Computed properties of In4NP2Sb (P-4m2)

The starting structure is that of InP (F-43m), with 1/4 of the P replaced by Sb and 1/4 of the P replaced by N in one ordered arrangement.

Method
r2SCAN: meta-GGA DFT (VASP), gave the structure
PBE: plane-wave DFT (VASP), relaxed for itself
PET-OMat-S: machine-learned potential, relaxed for itself

Computing times, on virtual CPUs of a shared server
Method | k-points | One run
r2SCAN (VASP) | 9×9×4 | not given
r2SCAN (GPAW) | 9×9×4 | 6.3 min on 8 CPUs
PBE (VASP) | 9×9×4 | not given
revTPSS (VASP) | 9×9×4 | not given
PET-OMat-S | n/a | under 1 s on 1 CPU
One run is the wall time to compute the 8-atom cell from scratch, at fixed geometry with those k-points, plus any analysis of its bands, orbitals and charges, which differs between methods.

The density of states is a broadened average over interpolated bands, and can be 20% or more from the value at the Fermi level itself. The orbitals' densities at the program's own Fermi level add up to more than the r2SCAN density of states. Two such values in three are over 10% too low, and some by half. The formation energy's elemental references include orthorhombic P.

Structure
The crystal is tetragonal (P-4m2). Its primitive cell in extended XYZ format, in Å:
8
Lattice="0 4.1547 0 0 0 4.1547 11.466 0 0" pbc="T T T"
N 0 0 0
P 2.451 2.077 2.077
P 9.015 2.077 2.077
In 10.487 2.077 0
In 7.544 0 2.077
In 3.922 2.077 0
In 0.978 0 2.077
Sb 5.733 0 0

Properties
Property | r2SCAN | PBE | PET-OMat-S
Formation energy (eV/atom) | −0.114 | 0.027 | 0.006
Volume per atom (Å³) | 24.74 | 25.52 | 25.53
Bulk modulus (GPa) | n/a | n/a | 59
Density of states at E_F (states/eV per atom) | 0.03 | 0.10 | n/a
Highest phonon at Γ (cm⁻¹) | n/a | 359 | 364

It has no band gap in r2SCAN.

Stability
At 0 K, PBE finds no imaginary vibration at the zone centre.